Relaxed structures: ZnCr2Se4

A uniaxial stress strained ZnCr2Se4 along [111]. Positive strain is tensile. The atoms and the rest of the lattice relaxed, so that the only stress is the imposed one.

ZnCr2Se4 (Fd-3m), -0.8% uniaxial strain along [111], spin-polarized, relaxed in PBE (Quantum ESPRESSO):
{"group": "R-3m", "cell": {"a": 7.505, "c": 18.19}, "sites": [["Cr", "3b", 0, 0, 0.5], ["Cr", "9e", 0, 0.5, 0], ["Se", "6c", 0, 0, 0.2604], ["Se", "18h", 0.0278, 0.5139, 0.2535], ["Zn", "6c", 0, 0, 0.1244]]}

ZnCr2Se4 (Fd-3m), -1.6% uniaxial strain along [111], spin-polarized, relaxed in PBE (Quantum ESPRESSO):
{"group": "R-3m", "cell": {"a": 7.52, "c": 18.043}, "sites": [["Cr", "3b", 0, 0, 0.5], ["Cr", "9e", 0, 0.5, 0], ["Se", "6c", 0, 0, 0.2603], ["Se", "18h", 0.0276, 0.5138, 0.2536], ["Zn", "6c", 0, 0, 0.1238]]}

ZnCr2Se4 (Fd-3m), -2.4% uniaxial strain along [111], spin-polarized, relaxed in PBE (Quantum ESPRESSO):
{"group": "R-3m", "cell": {"a": 7.54, "c": 17.897}, "sites": [["Cr", "3b", 0, 0, 0.5], ["Cr", "9e", 0, 0.5, 0], ["Se", "6c", 0, 0, 0.2603], ["Se", "18h", 0.0275, 0.5137, 0.2536], ["Zn", "6c", 0, 0, 0.1231]]}

ZnCr2Se4 (Fd-3m), -2.4% uniaxial strain along [111], other dimensions held, spin-polarized, relaxed in PBE (Quantum ESPRESSO):
{"group": "R-3m", "cell": {"a": 7.486, "c": 17.897}, "sites": [["Cr", "3b", 0, 0, 0.5], ["Cr", "9e", 0, 0.5, 0], ["Se", "6c", 0, 0, 0.2601], ["Se", "18h", 0.0269, 0.5135, 0.2535], ["Zn", "6c", 0, 0, 0.1234]]}
